Relaxed structures: Sc2SiSe

Films of Sc2SiSe were cut with (010) or (110) faces. Each has the bulk's composition, and bare surfaces. Indices refer to the conventional cell of the ordered crystal (Cmcm). The in-plane lattice was held at the bulk's, and all atoms relaxed.

Sc2SiSe (Cmcm), relaxed in r2SCAN+SOC:
{"group": "Cmcm", "cell": {"a": 3.88, "b": 21.05, "c": 3.757}, "sites": [["Sc", "4c", 0, 0.0634, 0.75], ["Sc", "4c", 0, 0.3306, 0.75], ["Se", "4c", 0, 0.1919, 0.75], ["Si", "4c", 0, 0.46, 0.75]]}

The (010) surface of Sc2SiSe (Cmcm), 10.4 Å film, relaxed in r2SCAN:
8
Lattice="3.7572 0 0 0 3.8798 0 0 0 21.0209" pbc="T T F"
Se 2.818 1.94 6.388
Sc 0.939 0 7.015
Sc 2.818 1.94 9.149
Si 0.939 0 9.685
Si 2.818 0 11.336
Sc 0.939 1.94 11.872
Sc 2.818 0 14.006
Se 0.939 1.94 14.633

The (010) surface of Sc2SiSe (Cmcm), 10.4 Å film, relaxed in PBEsol:
8
Lattice="3.7181 0 0 0 3.8399 0 0 0 21.0209" pbc="T T F"
Se 2.789 1.92 6.415
Sc 0.93 0 7.033
Sc 2.789 1.92 9.154
Si 0.93 0 9.692
Si 2.789 0 11.329
Sc 0.93 1.92 11.867
Sc 2.789 0 13.988
Se 0.93 1.92 14.606

The (010) surface of Sc2SiSe (Cmcm), 10.4 Å film, relaxed in r2SCAN+SOC:
8
Lattice="3.7572 0 0 0 3.8797 0 0 0 21.0209" pbc="T T F"
Se 2.818 1.94 6.388
Sc 0.939 0 7.016
Sc 2.818 1.94 9.149
Si 0.939 0 9.685
Si 2.818 0 11.336
Sc 0.939 1.94 11.872
Sc 2.818 0 14.005
Se 0.939 1.94 14.633

The (110) surface of Sc2SiSe (Cmcm), 7.6 Å film, relaxed in r2SCAN:
16
Lattice="3.7572 0 0 0 10.7015 0 0 0 20.0687" pbc="T T F"
Sc 0.939 9.29 6.677
Se 0.939 6.659 6.786
Si 0.939 1.176 7.833
Sc 0.939 4.023 7.759
Si 2.818 10.277 8.237
Sc 2.818 7.502 8.664
Se 2.818 4.685 9.423
Sc 2.818 2.027 9.851
Sc 0.939 10.085 10.217
Se 0.939 7.427 10.646
Sc 0.939 4.61 11.404
Si 0.939 1.835 11.832
Si 2.818 0.234 12.236
Sc 2.818 8.089 12.31
Se 2.818 5.453 13.283
Sc 2.818 2.822 13.392

The (110) surface of Sc2SiSe (Cmcm), 7.6 Å film, relaxed in PBEsol:
16
Lattice="3.7181 0 0 0 10.5774 0 0 0 20.0687" pbc="T T F"
Sc 0.93 9.159 6.691
Se 0.93 6.558 6.796
Sc 0.93 3.995 7.778
Si 0.93 1.163 7.852
Si 2.789 10.143 8.256
Sc 2.789 7.371 8.671
Se 2.789 4.641 9.444
Sc 2.789 2.008 9.844
Sc 0.93 9.963 10.224
Se 0.93 7.33 10.625
Sc 0.93 4.6 11.398
Si 0.93 1.828 11.813
Si 2.789 0.231 12.217
Sc 2.789 7.976 12.29
Se 2.789 5.414 13.273
Sc 2.789 2.813 13.378

The (110) surface of Sc2SiSe (Cmcm), 7.6 Å film, relaxed in r2SCAN+SOC:
16
Lattice="3.7572 0 0 0 10.7022 0 0 0 20.0687" pbc="T T F"
Sc 0.939 9.29 6.678
Se 0.939 6.66 6.785
Si 0.939 1.176 7.833
Sc 0.939 4.023 7.758
Si 2.818 10.277 8.238
Sc 2.818 7.503 8.663
Se 2.818 4.686 9.423
Sc 2.818 2.027 9.851
Sc 0.939 10.086 10.218
Se 0.939 7.426 10.646
Sc 0.939 4.61 11.405
Si 0.939 1.836 11.831
Si 2.818 0.234 12.236
Sc 2.818 8.09 12.31
Se 2.818 5.453 13.283
Sc 2.818 2.822 13.39
